Relaxed structures: BAs

The amount of C in strained BAs was varied, by putting it in place of one B atom in cells of 32, 16 and 8 atoms. In each cell the atoms and the lattice normal to the strained plane relaxed.

C substituting for B in BAs (I-4m2), under -0.8% of biaxial strain in the (001) plane, 6.25% C, spin-polarized, relaxed in PBE (VASP):
{"group": "I-42m", "cell": {"a": 9.562, "c": 9.646}, "sites": [["As", "8i", 0.1248, 0.1248, 0.8749], ["As", "8i", 0.1259, 0.1259, 0.3751], ["As", "16j", 0.1249, 0.3744, 0.6258], ["B", "2b", 0, 0, 0.5], ["B", "4c", 0, 0.5, 0], ["B", "8i", 0.2491, 0.2491, 0.0013], ["B", "16j", 0.0012, 0.2492, 0.2493], ["C", "2a", 0, 0, 0]]}

C substituting for B in BAs (I-4m2), under -0.8% of biaxial strain in the (001) plane, 12.5% C, relaxed in PBE (VASP):
{"group": "I-4m2", "cell": {"a": 6.761, "c": 9.639}, "sites": [["As", "8i", 0, 0.2476, 0.8765], ["As", "8i", 0, 0.2498, 0.375], ["B", "2c", 0, 0.5, 0.25], ["B", "4e", 0, 0, 0.2505], ["B", "8g", 0.2493, 0.2493, 0.5], ["C", "2d", 0, 0.5, 0.75]]}

C substituting for B in BAs (I-4m2), under -0.8% of biaxial strain in the (001) plane, 25% C, relaxed in PBE (VASP):
{"group": "I-42m", "cell": {"a": 4.781, "c": 9.568}, "sites": [["As", "8i", 0.2492, 0.2492, 0.1261], ["B", "2a", 0, 0, 0], ["B", "4d", 0, 0.5, 0.25], ["C", "2b", 0, 0, 0.5]]}
